Relaxed structures: Cu2InGaO4

In Cu2InGaO4, every In atom was replaced by Al or Sc. Each began in the structure of Cu2InGaO4, and the atoms and the lattice relaxed within its symmetry.

Cu2ScGaO4 (Imm2), relaxed in PBEsol (Quantum ESPRESSO):
{"group": "Imm2", "cell": {"a": 3.09, "b": 22.73, "c": 5.356}, "sites": [["Cu", "2a", 0, 0, 0.6861], ["Cu", "2b", 0, 0.5, 0.646], ["Cu", "4d", 0, 0.2499, 0.3342], ["Ga", "4d", 0, 0.1255, 0], ["O", "4d", 0, 0.0804, 0.68], ["O", "4d", 0, 0.1695, 0.3213], ["O", "4d", 0, 0.3302, 0.3467], ["O", "4d", 0, 0.4195, 0.6521], ["Sc", "4d", 0, 0.3754, 0.9997]]}

Cu2ScGaO4 (Imm2), held on the lattice of Cu2InGaO4, relaxed in r2SCAN (VASP):
{"group": "Imm2", "cell": {"a": 3.134, "b": 23.024, "c": 5.473}, "sites": [["Cu", "2a", 0, 0, 0.6944], ["Cu", "2b", 0, 0.5, 0.64], ["Cu", "4d", 0, 0.2498, 0.3335], ["Ga", "4d", 0, 0.1257, 0.9998], ["O", "4d", 0, 0.0807, 0.6827], ["O", "4d", 0, 0.1691, 0.3197], ["O", "4d", 0, 0.3304, 0.3469], ["O", "4d", 0, 0.4192, 0.6508], ["Sc", "4d", 0, 0.3756, 0.9995]]}

Cu2ScGaO4 (Imm2), held on the lattice of Cu2InGaO4, relaxed in PBEsol (Quantum ESPRESSO):
{"group": "Imm2", "cell": {"a": 3.124, "b": 22.912, "c": 5.455}, "sites": [["Cu", "2a", 0, 0, 0.6903], ["Cu", "2b", 0, 0.5, 0.6419], ["Cu", "4d", 0, 0.2497, 0.3343], ["Ga", "4d", 0, 0.1256, 0.9999], ["O", "4d", 0, 0.0806, 0.6803], ["O", "4d", 0, 0.1692, 0.3218], ["O", "4d", 0, 0.3303, 0.3459], ["O", "4d", 0, 0.4193, 0.652], ["Sc", "4d", 0, 0.3755, 0.9997]]}
